Ba2AuN (R-3m)

Ba2AuN was modelled from Ca2AuN (R-3m) by replacing Ca by Ba.

We optimised the atoms and lattice with plane-wave r2SCAN in VASP, keeping the symmetry. We then ran the hybrid HSE06 (VASP) on the result.

Computing times, on virtual CPUs of a shared Intel Xeon server
Method | k-points | One run
r2SCAN (VASP) | 10×10×10 | 6.3 min on 1 CPU
MS2 (VASP) | 10×10×10 | 9.5 min on 1 CPU
mTASK (VASP) | 10×10×10 | 7.8 min on 1 CPU
HSE06 (VASP) | 5×5×5 | 8.9 min on 12 CPUs
One run is the wall time to compute the 4-atom cell from scratch, at fixed geometry with those k-points, plus any analysis of its bands, orbitals and charges, which differs between methods.

A mobility here is the drift mobility that phonons alone allow, with no impurities, defects or alloy disorder; a Hall mobility can be 0.6 to 2 times that. It is from the Boltzmann equation at the r2SCAN geometry, with bands fitted to a separate HSE06 run and spin–orbit coupling added. The phonons and couplings are PBEsol's, as the program for them takes no meta-GGA. The phonons are adjusted to match the speeds of sound and zone-centre vibrations of r2SCAN (VASP), and PBEsol's permittivity is lowered by a rule tuned to measured ones. In tests with r2SCAN the mobility was 0.7 to 1.2 times the highest measured one for the purest crystals (Si, Ge, GaAs and InP). Across 33 crystals this ratio was typically 1.3, as it was with PBEsol, and between 0.8 and 5 in four cases out of five. A change of under about 10% can be numerical. For holes, two kinds of valley lie so close in energy that HSE06's usual error could change the mobility greatly.

Property | r2SCAN | HSE06
Band gap (eV) | 0.76 | 1.10
Formation energy (eV/atom) | −0.713 | n/a
Volume per atom (Å³) | 28.19 | n/a
Electron mobility at 300 K (mean over directions), in cm²/(V s) | 171 | n/a

In r2SCAN the gap is nearly direct; the valence edge is mainly N p. PBEsol in the program Quantum ESPRESSO disagrees on the band gap, giving 0.48 eV.

At 0 K, r2SCAN finds no imaginary vibration at the zone centre.

{"space_group": "R-3m (No. 166, hexagonal axes)", "abc_angstrom": [4.064, 4.064, 23.646], "angles": [90, 90, 120], "sites": [["N", "3b", 0, 0, 0.5], ["Ba", "6c", 0, 0, 0.2296], ["Au", "3a", 0, 0, 0]]}